Orthorhombic TiMoGeSi3 from first principles

TiMoGeSi3 was derived from WMoGeSi3 (Amm2; itself made from WSi2 by substitution) by replacing W by Ti.

r2SCAN: meta-GGA DFT (VASP), gave the structure
PBEsol: plane-wave DFT (VASP), relaxed for itself
PET-OMat-S: machine-learned potential, relaxed for itself

Computing times, on virtual CPUs of a shared Intel Xeon server
Method | k-points | One run
r2SCAN (VASP) | 8×9×9 | not given
r2SCAN (GPAW) | 8×9×9 | 1.9 min on 8 CPUs
PBEsol (VASP) | 8×9×9 | not given
MS2 (GPAW) | 8×9×9 | 3 min on 6 CPUs
PET-OMat-S | n/a | under 1 s on 1 CPU
One run is the wall time to compute the 6-atom cell from scratch, at fixed geometry with those k-points, plus any analysis of its bands, orbitals and charges, which differs between methods.

The density of states is a broadened average over interpolated bands, and can be 20% or more from the value at the Fermi level itself.

The crystal is orthorhombic (Amm2). Its primitive cell in JSON:
{"lattice_angstrom": [[4.5811, 0.0, 0.0], [0.0, 2.2992, 4.0216], [0.0, -2.2992, 4.0216]], "species": ["Si", "Si", "Si", "Ge", "Mo", "Ti"], "fractional": [[0.0, 0.6639, 0.6639], [0.0, 0.3386, 0.3386], [0.5, 0.8308, 0.8308], [0.5, 0.1695, 0.1695], [0.0, 0.9968, 0.9968], [0.5, 0.5005, 0.5005]]}

Formation energy (eV/atom): r2SCAN gives −0.320, PBEsol gives −0.476, PET-OMat-S gives −0.363
Volume per atom (Å³): r2SCAN gives 14.12, PBEsol gives 13.96, PET-OMat-S gives 14.28
Bulk modulus (GPa): PET-OMat-S gives 157
Density of states at E_F (states/eV per atom): r2SCAN gives 0.39, PBEsol gives 0.42

It has no band gap in r2SCAN, and the states at the Fermi level are mainly Ti d and Mo d.

At 0 K, PET-OMat-S finds no imaginary vibration in a supercell of 48 atoms.